Relaxed structures: Co2PtNiSi4

Shear strain was applied to Co2PtNiSi4 between [100] and [010]. The strain is the decrease of the right angle between them, in hundredths of a radian. Indices refer to the conventional cell of the ordered crystal (Pm). Only the atoms relaxed in the strained cells.

Co2PtNiSi4 (Pm), +2.25% shear strain between [100] and [010], relaxed in PBE (VASP):
8
Lattice="5.2145 0.0587 -0.0002 0.0377 3.3559 0 -0.0579 -0.0006 5.8409" pbc="T T T"
Si 3.645 0.048 0.514
Co 5.178 1.733 1.151
Ni 2.586 1.715 1.753
Si 0.887 3.352 2.406
Si 4.366 1.73 3.336
Pt 2.627 3.382 4.056
Co -0.026 0 4.701
Si 1.513 1.696 5.446

Co2PtNiSi4 (Pm), +4.5% shear strain between [100] and [010], relaxed in PBE (VASP):
8
Lattice="5.2145 0.1174 -0.0002 0.0755 3.3559 0 -0.0579 -0.0013 5.8409" pbc="T T T"
Si 3.645 0.096 0.513
Co 5.198 1.788 1.15
Ni 2.608 1.751 1.753
Si 0.92 3.347 2.408
Si 4.387 1.782 3.335
Pt 2.662 3.408 4.055
Co -0.027 0 4.701
Si 1.534 1.715 5.448

Co2PtNiSi4 (Pm), +6.75% shear strain between [100] and [010], relaxed in PBE (VASP):
8
Lattice="5.2145 0.1761 -0.0002 0.1132 3.3559 0 -0.0579 -0.0019 5.8409" pbc="T T T"
Si 3.646 0.144 0.51
Co 5.219 1.843 1.149
Ni 2.633 1.789 1.753
Si 0.951 3.341 2.411
Si 4.409 1.836 3.333
Pt 2.695 3.433 4.054
Co -0.031 -0.001 4.7
Si 1.557 1.735 5.452
